Relaxed structures: Pb2CGe

Films of Pb2CGe with (11-20) faces were cut to different thicknesses. Each has the bulk's composition, and bare surfaces. Indices refer to the conventional cell of the ordered crystal (R3m). The in-plane lattice was held at the bulk's, and all atoms relaxed.

The (11-20) surface of Pb2CGe (R3m), 4.1 Å film, relaxed in PBE (GPAW):
8
Lattice="7.4551 -0.0002 0 -2.2721 6.7569 0 0 0 15.0579" pbc="T T F"
Ge 1.168 1.79 5.866
C 3.644 5.185 6.856
Pb 1.651 4.225 7.141
Pb 6.335 0.624 7.162
Pb 2.787 0.847 7.917
Pb 5.199 4.003 7.896
C 4.78 1.806 8.202
Ge 0.032 5.168 9.192

The (11-20) surface of Pb2CGe (R3m), 6.2 Å film, relaxed in PBE (GPAW) (doubtful: the cells may differ in a second way, such as a distortion that only some of them made, so their differences needn't come from the stated change):
12
Lattice="7.4551 -0.0002 0 -2.2721 6.7569 0 0 0 17.1159" pbc="T T F"
Pb 2.972 3.815 5.843
Pb 5.439 1.323 6.403
Ge 0.693 2.43 7.181
C 3.162 4.865 7.918
Pb 2.611 0.721 8.558
C 4.785 1.472 8.558
Pb 5.496 3.766 8.558
Ge 0.969 4.649 8.558
C 3.162 4.865 9.198
Ge 0.693 2.43 9.935
Pb 5.439 1.323 10.713
Pb 2.972 3.815 11.273

The (11-20) surface of Pb2CGe (R3m), 8.2 Å film, relaxed in PBE (GPAW) (doubtful: the cells may differ in a second way, such as a distortion that only some of them made, so their differences needn't come from the stated change):
16
Lattice="7.4551 -0.0002 0 -2.2721 6.7569 0 0 0 19.1738" pbc="T T F"
Pb 2.79 2.616 6.529
Ge 1.671 6.214 6.565
Pb 5.942 1.591 6.834
C 2.461 4.718 7.481
Ge -0.822 6.698 7.52
C 4.423 2.286 8.51
Pb 4.544 4.719 8.718
Pb 1.179 4.942 9.454
Pb 2.315 1.564 9.72
Pb 5.68 1.34 10.456
C 3.287 5.665 10.664
C 3.597 1.339 11.693
Ge 0.315 3.32 11.653
Pb 4.806 4.969 12.339
Ge 2.807 2.835 12.609
Pb 1.654 5.994 12.644
